Monoclinic AgV2TiF11 from first principles

The starting structure is that of NaZr2TiF11 (C2/m), with Zr replaced by V, and Na replaced by Ag.

VASP relaxed the atoms and the lattice in PBE+U, with PBE PAW potentials (F, Ti_pv, V_pv, Ag), a 520 eV cutoff, Gaussian smearing of 0.05 eV, U = 3.25 eV on V d and 4×4×4 k-points along the computed cell's own vectors. r2SCAN was run once at that geometry, with no U, from the same starting spins. The spins are collinear and spin–orbit coupling is left out, so no moment has an orbital part. An atom's moment is the part within a sphere round it, so the atoms' moments needn't add up to the cell's. In a test, such moments on V to Ni lay typically 0.2 to 0.4 μB from measured ordered moments. In a test, a search of spin orders like the one below ended with antiparallel spins for three in four known antiferromagnets, and with parallel ones for seven in eight ferromagnets.

Computing times, on virtual CPUs of a shared server
Method | k-points | Work | Runs | Total CPU time
PBE+U (VASP) | 4×4×4 | 1 cell of 15 atoms, relaxed | 10 | 7.3 h
r2SCAN (VASP) | 4×4×4 | 1 cell of 15 atoms, fixed geometry | 1 | 82 min
A total includes any relaxation, mostly from another method's geometry, and further runs for band edges, spin states, other properties or references, whose cells and meshes can differ.

A machine-learned potential finds that the relaxed structure, once disturbed, distorts and gains about 6 meV per atom or more. The PBE+U formation energy is against the pure elements, each relaxed by the same method but with no U on V. It includes the fitted corrections of Wang et al. (2021) that the Materials Project uses: −0.462 eV for each F and −1.700 eV for each V. In a test on known compounds, such values lay typically 0.05 eV per atom from measured enthalpies, and over 0.18 in one case of ten. It doesn't show whether the crystal is stable against other compounds.

Net spin moment of the 15-atom cell: PBE+U gives 0.00 μB, r2SCAN gives 0.00 μB
Formation energy: PBE+U gives −3.048 eV/atom
Volume: PBE+U gives 13.88 Å³ per atom

In PBE+U the state given has antiparallel spins that cancel, and a gap at the computed k-points. Its spins started with sizes of 3 μB on V. The crystal was first relaxed from a start with parallel spins, and one other pattern of signs was then tried at that geometry. That lay 3 meV per atom of V below the first state, so it was relaxed in its turn and is the one given. The first had parallel spins, with a net moment of 4.00 μB for this cell. So small a difference leaves the true order open. The relaxation kept the symmetry of the atoms and their starting spins. Any distortions of under 0.02 Å were then averaged out.

The crystal is monoclinic (C2/m). Its 15-atom cell in fractional coordinates:
a, b, c = 5.606, 5.606, 7.325 Å; α, β, γ = 107°, 107°, 77.37°
F 0.7717 0.157 0.6621
F 0.843 0.2283 0.3379
F 0.2283 0.843 0.3379
F 0.157 0.7717 0.6621
F 0.5 0.5 0.5
F 0.335 0.665 0
F 0.665 0.335 0
F 0.7693 0.7693 0.3436
F 0.2307 0.2307 0.6564
F 0.7186 0.7186 0.8612
F 0.2814 0.2814 0.1388
Ti 0 0 0.5
V 0.4868 0.4868 0.7648
V 0.5132 0.5132 0.2352
Ag 0 0 0

Spin moments in μB, in the same order of atoms:
PBE+U: 0.00 0.00 0.00 0.00 0.00 0.00 0.00 0.00 0.00 0.02 −0.02 0.00 1.88 −1.88 0.00
r2SCAN: 0.00 0.00 0.00 0.00 0.00 0.00 0.00 0.00 0.00 0.04 −0.04 0.00 1.83 −1.83 0.00